Relaxed structures: Ru2AgCu3

Hydrostatic pressure was applied to Ru2AgCu3. The atoms and the lattice relaxed at each pressure.

Ru2AgCu3 (Amm2), relaxed in BEEF-vdW (VASP):
{"group": "Amm2", "cell": {"a": 4.532, "b": 2.561, "c": 14.598}, "sites": [["Ag", "2b", 0.5, 0, 0.449], ["Cu", "2a", 0, 0, 0.2174], ["Cu", "2a", 0, 0, 0.5568], ["Cu", "2b", 0.5, 0, 0.7782], ["Ru", "2a", 0, 0, 0.8773], ["Ru", "2b", 0.5, 0, 0.1213]]}

Ru2AgCu3 (Amm2), relaxed in r2SCAN+rVV10 (our DFT code):
{"group": "Amm2", "cell": {"a": 4.438, "b": 2.509, "c": 14.252}, "sites": [["Ag", "2b", 0.5, 0, 0.449], ["Cu", "2a", 0, 0, 0.217], ["Cu", "2a", 0, 0, 0.5569], ["Cu", "2b", 0.5, 0, 0.7784], ["Ru", "2a", 0, 0, 0.8772], ["Ru", "2b", 0.5, 0, 0.1215]]}

Ru2AgCu3 (Amm2), at 1.5 GPa, relaxed in r2SCAN (our DFT code):
{"group": "Amm2", "cell": {"a": 4.442, "b": 2.511, "c": 14.289}, "sites": [["Ag", "2b", 0.5, 0, 0.551], ["Cu", "2a", 0, 0, 0.4429], ["Cu", "2a", 0, 0, 0.7829], ["Cu", "2b", 0.5, 0, 0.2217], ["Ru", "2a", 0, 0, 0.123], ["Ru", "2b", 0.5, 0, 0.8785]]}

Ru2AgCu3 (Amm2), at 1.5 GPa, relaxed in PBEsol (our DFT code):
{"group": "Amm2", "cell": {"a": 4.421, "b": 2.51, "c": 14.124}, "sites": [["Ag", "2b", 0.5, 0, 0.552], ["Cu", "2a", 0, 0, 0.4429], ["Cu", "2a", 0, 0, 0.7822], ["Cu", "2b", 0.5, 0, 0.2221], ["Ru", "2a", 0, 0, 0.1214], ["Ru", "2b", 0.5, 0, 0.8794]]}

Ru2AgCu3 (Amm2), at 1.5 GPa, relaxed in BEEF-vdW (VASP):
{"group": "Amm2", "cell": {"a": 4.517, "b": 2.555, "c": 14.535}, "sites": [["Ag", "2b", 0.5, 0, 0.5511], ["Cu", "2a", 0, 0, 0.4433], ["Cu", "2a", 0, 0, 0.7826], ["Cu", "2b", 0.5, 0, 0.2217], ["Ru", "2a", 0, 0, 0.1225], ["Ru", "2b", 0.5, 0, 0.8787]]}

Ru2AgCu3 (Amm2), at 1.5 GPa, relaxed in HSE06 (our DFT code):
{"group": "Amm2", "cell": {"a": 4.493, "b": 2.466, "c": 14.561}, "sites": [["Ag", "2b", 0.5, 0, 0.5505], ["Cu", "2a", 0, 0, 0.4444], ["Cu", "2a", 0, 0, 0.7829], ["Cu", "2b", 0.5, 0, 0.2212], ["Ru", "2a", 0, 0, 0.1224], ["Ru", "2b", 0.5, 0, 0.8787]]}

Ru2AgCu3 (Amm2), at 3 GPa, relaxed in r2SCAN (our DFT code):
{"group": "Amm2", "cell": {"a": 4.431, "b": 2.507, "c": 14.241}, "sites": [["Ag", "2b", 0.5, 0, 0.551], ["Cu", "2a", 0, 0, 0.443], ["Cu", "2a", 0, 0, 0.783], ["Cu", "2b", 0.5, 0, 0.2216], ["Ru", "2a", 0, 0, 0.1228], ["Ru", "2b", 0.5, 0, 0.8785]]}

Ru2AgCu3 (Amm2), at 3 GPa, relaxed in PBEsol (our DFT code):
{"group": "Amm2", "cell": {"a": 4.41, "b": 2.506, "c": 14.081}, "sites": [["Ag", "2b", 0.5, 0, 0.552], ["Cu", "2a", 0, 0, 0.4429], ["Cu", "2a", 0, 0, 0.7823], ["Cu", "2b", 0.5, 0, 0.222], ["Ru", "2a", 0, 0, 0.1213], ["Ru", "2b", 0.5, 0, 0.8795]]}

Ru2AgCu3 (Amm2), at 3 GPa, relaxed in BEEF-vdW (VASP):
{"group": "Amm2", "cell": {"a": 4.502, "b": 2.549, "c": 14.477}, "sites": [["Ag", "2b", 0.5, 0, 0.5511], ["Cu", "2a", 0, 0, 0.4434], ["Cu", "2a", 0, 0, 0.7827], ["Cu", "2b", 0.5, 0, 0.2217], ["Ru", "2a", 0, 0, 0.1223], ["Ru", "2b", 0.5, 0, 0.8788]]}

Ru2AgCu3 (Amm2), at 3 GPa, relaxed in HSE06 (our DFT code):
{"group": "Amm2", "cell": {"a": 4.479, "b": 2.462, "c": 14.507}, "sites": [["Ag", "2b", 0.5, 0, 0.4495], ["Cu", "2a", 0, 0, 0.2171], ["Cu", "2a", 0, 0, 0.5556], ["Cu", "2b", 0.5, 0, 0.7789], ["Ru", "2a", 0, 0, 0.8777], ["Ru", "2b", 0.5, 0, 0.1213]]}

Ru2AgCu3 (Amm2), at 6 GPa, relaxed in r2SCAN (our DFT code):
{"group": "Amm2", "cell": {"a": 4.409, "b": 2.499, "c": 14.153}, "sites": [["Ag", "2b", 0.5, 0, 0.5511], ["Cu", "2a", 0, 0, 0.4432], ["Cu", "2a", 0, 0, 0.783], ["Cu", "2b", 0.5, 0, 0.2215], ["Ru", "2a", 0, 0, 0.1225], ["Ru", "2b", 0.5, 0, 0.8786]]}

Ru2AgCu3 (Amm2), at 6 GPa, relaxed in PBEsol (our DFT code):
{"group": "Amm2", "cell": {"a": 4.388, "b": 2.498, "c": 14.002}, "sites": [["Ag", "2b", 0.5, 0, 0.5521], ["Cu", "2a", 0, 0, 0.443], ["Cu", "2a", 0, 0, 0.7823], ["Cu", "2b", 0.5, 0, 0.2219], ["Ru", "2a", 0, 0, 0.1211], ["Ru", "2b", 0.5, 0, 0.8795]]}

Ru2AgCu3 (Amm2), at 6 GPa, relaxed in BEEF-vdW (VASP):
{"group": "Amm2", "cell": {"a": 4.474, "b": 2.539, "c": 14.37}, "sites": [["Ag", "2b", 0.5, 0, 0.5512], ["Cu", "2a", 0, 0, 0.4436], ["Cu", "2a", 0, 0, 0.7827], ["Cu", "2b", 0.5, 0, 0.2216], ["Ru", "2a", 0, 0, 0.1221], ["Ru", "2b", 0.5, 0, 0.8789]]}

Ru2AgCu3 (Amm2), at 6 GPa, relaxed in r2SCAN+rVV10 (our DFT code):
{"group": "Amm2", "cell": {"a": 4.395, "b": 2.492, "c": 14.078}, "sites": [["Ag", "2b", 0.5, 0, 0.5512], ["Cu", "2a", 0, 0, 0.4434], ["Cu", "2a", 0, 0, 0.7831], ["Cu", "2b", 0.5, 0, 0.2213], ["Ru", "2a", 0, 0, 0.1223], ["Ru", "2b", 0.5, 0, 0.8787]]}

Ru2AgCu3 (Amm2), at 6 GPa, relaxed in HSE06 (our DFT code):
{"group": "Amm2", "cell": {"a": 4.453, "b": 2.454, "c": 14.408}, "sites": [["Ag", "2b", 0.5, 0, 0.5505], ["Cu", "2a", 0, 0, 0.4446], ["Cu", "2a", 0, 0, 0.783], ["Cu", "2b", 0.5, 0, 0.221], ["Ru", "2a", 0, 0, 0.1222], ["Ru", "2b", 0.5, 0, 0.8787]]}
